Crystal record: BiAs2PSe2Te4 (Pm)

BiAs2PSe2Te4 was modelled from Bi3SbSe2Te4 (R3m; itself made from Bi2Te3 by substitution) by replacing 66.7% of the Bi by As in an ordered pattern, then replacing Sb by P.

How was it computed?
Structure relaxed by r2SCAN+rVV10 in the program VASP. Also run on that structure: the hybrid HSE06 (VASP) and MVS (VASP). Relaxed separately: rev-vdW-DF2 (VASP).

Computing times, on virtual CPUs of a shared Intel Xeon server
Method | k-points | One run
r2SCAN+rVV10 (VASP) | 5×3×1 | 4.4 min on 6 CPUs
rev-vdW-DF2 (VASP) | 5×3×1 | 2.7 min on 6 CPUs
MVS (VASP) | 5×3×1 | 11 min on 1 CPU
HSE06 (VASP) | 3×2×1 | 2.5 min on 12 CPUs
B3LYP (VASP) | 3×2×1 | 3.5 min on 12 CPUs
One run is the wall time to compute the 20-atom cell from scratch, at fixed geometry with those k-points, plus any analysis of its bands, orbitals and charges, which differs between methods.

Spin-orbit coupling is left out of the properties listed below, though the crystal holds Bi and Te. The formation energy's elemental references include orthorhombic P. MVS is the meta-GGA “made very simple”, a forerunner of SCAN.

Where are the atoms?
The crystal is monoclinic (Pm). Its primitive cell in fractional coordinates:
a, b, c = 4.004, 7.176, 19.785 Å; α, β, γ = 97.47°, 90°, 90°
Se 0 0.0672 0.3033
Se 0.5 0.6211 0.3281
Se 0.5 0.1062 0.8374
Se 0 0.6436 0.8263
P 0 0.7053 0.1119
P 0.5 0.2346 0.0813
Te 0.5 0.8938 0.1759
Te 0 0.4115 0.1696
Te 0 0.0192 0.0015
Te 0.5 0.4953 0.002
Te 0 0.9197 0.6925
Te 0.5 0.3792 0.6865
Te 0.5 0.9976 0.4966
Te 0 0.4885 0.4898
As 0 0.2863 0.9201
As 0.5 0.8172 0.8873
As 0 0.1829 0.6079
As 0 0.7661 0.4066
Bi 0.5 0.6988 0.5971
Bi 0.5 0.2658 0.3783

What does the calculation predict?
Property | Method and value
Band gap (eV) | r2SCAN+rVV10 gives 0.25, HSE06 gives 0.47, rev-vdW-DF2 gives 0.11, MVS gives 0.46
Formation energy (eV/atom) | r2SCAN+rVV10 gives −0.018, rev-vdW-DF2 gives −0.032
Volume per atom (Å³) | r2SCAN+rVV10 gives 28.18, rev-vdW-DF2 gives 27.57